Orthorhombic ZrRhGa from first principles

ZrRhGa was derived from ZrRhGa (P-62m) by relaxing it anew from a structure of space group Pnma.

Method
r2SCAN: meta-GGA DFT (our DFT code), gave the structure
HSE06: hybrid DFT (our DFT code), relaxed for itself
PBEsol: plane-wave DFT (our DFT code), relaxed for itself
SevenNet-l3i5: machine-learned potential, relaxed for itself

Computing times, on virtual CPUs of a shared AMD EPYC server
Method | k-points | One run
r2SCAN (our DFT code) | 5×7×4 | 81 s on 1 CPU
PBEsol (our DFT code) | 5×7×4 | 57 s on 1 CPU
r2SCAN+SOC (our DFT code) | 5×7×4 | 92 s on 2 CPUs
OFR2 (VASP) | 5×7×4 | not given
HSE06 (our DFT code) | 5×7×4 | 78 s on 6 CPUs
HISS (our DFT code) | 5×7×4 | 70 s on 6 CPUs
SevenNet-l3i5 | n/a | under 1 s on 1 CPU
One run is the wall time to compute the 12-atom cell from scratch, at fixed geometry with those k-points, plus any analysis of its bands, orbitals and charges, which differs between methods.

r2SCAN: This metal's shear constants change too much with the k-mesh or smearing to give. HSE06 tends to make a metal's bands too wide and its moments too large, so a GGA is often nearer to measurement. The density of states is a broadened average over interpolated bands, and can be 20% or more from the value at the Fermi level itself.

Structure
Orthorhombic, Pnma (No. 62), with a = 6.605 Å, b = 4.238 Å, c = 7.281 Å
Ga 4c (0.219, 1/4, 0.391)
Zr 4c (0.006, 1/4, 0.801)
Rh 4c (0.340, 1/4, 0.062)

Stability
At 0 K, PBEsol finds no imaginary vibration at the zone centre. In r2SCAN another structure, of space group P-62m, lies 26 meV/atom lower.

Properties
Formation energy (eV/atom): r2SCAN gives −0.879, HSE06 gives −0.980, PBEsol gives −0.824, SevenNet-l3i5 gives −0.811
Volume per atom (Å³): r2SCAN gives 16.98, HSE06 gives 16.95, PBEsol gives 16.62, SevenNet-l3i5 gives 17.46
Bulk modulus (GPa): r2SCAN gives 158, PBEsol gives 159, SevenNet-l3i5 gives 131
Density of states within 0.4 eV of E_F (states/eV per atom): r2SCAN gives 0.53, HSE06 gives 0.35, PBEsol gives 0.61
Highest phonon at Γ (cm⁻¹): HSE06 gives 276, PBEsol gives 273, SevenNet-l3i5 gives 241

It has no band gap in r2SCAN, and the states at the Fermi level are mainly Zr d and Rh d. It has none in HSE06 or HISS either.

Experiment
A sample of this composition has been made, with a cell that fits P-62m (Zumdick et al., 2002).